InNiGaF6 (P312)

InNiGaF6 was derived from InCrGaF6 (C2) by replacing Cr by Ni.

Method
Structure relaxed by HSE06 in our DFT code. Also run on that structure: LDA+U (VASP; U = 3.7 eV on Cr d, U = 6.4 eV on Ni d). Relaxed separately: r2SCAN (our DFT code).

Computing times, on virtual CPUs of a shared AMD EPYC server
Method | k-points | One run
HSE06 (our DFT code) | 3×3×3 | 1.8 min on 1 CPU
r2SCAN (our DFT code) | 6×6×5 | 93 s on 1 CPU
LDA+U (VASP) | 6×6×5 | not given
r2SCAN+rVV10 (our DFT code) | 6×6×5 | 60 s on 1 CPU
rMS-RPBEl (VASP) | 6×6×5 | not given
HISS (our DFT code) | 3×3×3 | 2 min on 1 CPU
PBEsol+DMFT (w2dynamics) | 8×8×6 | not given
One run is the wall time to compute the 9-atom cell from scratch, at fixed geometry with those k-points, plus any analysis of its bands, orbitals and charges, which differs between methods. Semilocal runs correct the energies, forces and stresses of HSE06 (our DFT code) and HISS (our DFT code) for a coarse k-mesh, and a single run's time leaves them out. DMFT's k-points and times are for primitive cells, which can have fewer atoms, and one run covers its bands and all the iterations of its loop.

The HSE06 k-mesh is coarse, which can put its gap about 0.05 eV off. Bulk InNiGaF6 was computed with parallel spins. At its relaxed geometry under PBEsol, the lower of two antiparallel starts ends within 15 meV per magnetic atom, so the true order is left open.

Properties
Method | Band gap (eV) | Formation energy (eV/atom) | Spin moment per atom (μB) | Volume per atom (Å³)
HSE06 | 4.62 | −2.452 | 0.22 | 16.24
r2SCAN | 2.80 | −2.429 | 0.22 | 15.66
LDA+U | 3.19 | n/a | 0.22 | n/a

Local-orbital AM05 in the program SIESTA disagrees on the band gap, giving 1.15 eV. PBEsol in our DFT code disagrees on the band gap, giving 1.40 eV. Dynamical mean-field theory (PBEsol+DMFT in w2dynamics; U = 8.9 eV and J = 0.93 eV on Ni d; a static U of 12 eV on F p) describes the paramagnet at 600 K. Such results depend on U and J, and a gap is typically 0.6 eV off. The paramagnet is an insulator, whose states are 0% Ni d just below the gap and 49% just above. It has a gap of about 4.3 eV and unscreened d moments of up to 1.9 μB.

Stability
At 0 K, PBEsol in our DFT code finds no imaginary vibration at the zone centre.

Structure
The crystal is trigonal (P312). Its primitive cell in JSON:
{"lattice_angstrom": [[2.6274, -4.5509, 0.0206], [2.6274, 4.5509, 0.0206], [-0.0478, 0.0, 6.1133]], "species": ["F", "F", "F", "F", "F", "F", "Ni", "Ga", "In"], "fractional": [[0.635, 0.6128, 0.6736], [0.3872, 0.365, 0.3264], [0.9869, 0.365, 0.6736], [0.635, 0.0131, 0.3264], [0.3872, 0.0131, 0.6736], [0.9869, 0.6128, 0.3264], [0.3364, 0.6636, 0.5], [0.6697, 0.3303, 0.5], [0.003, 0.997, 0.0]]}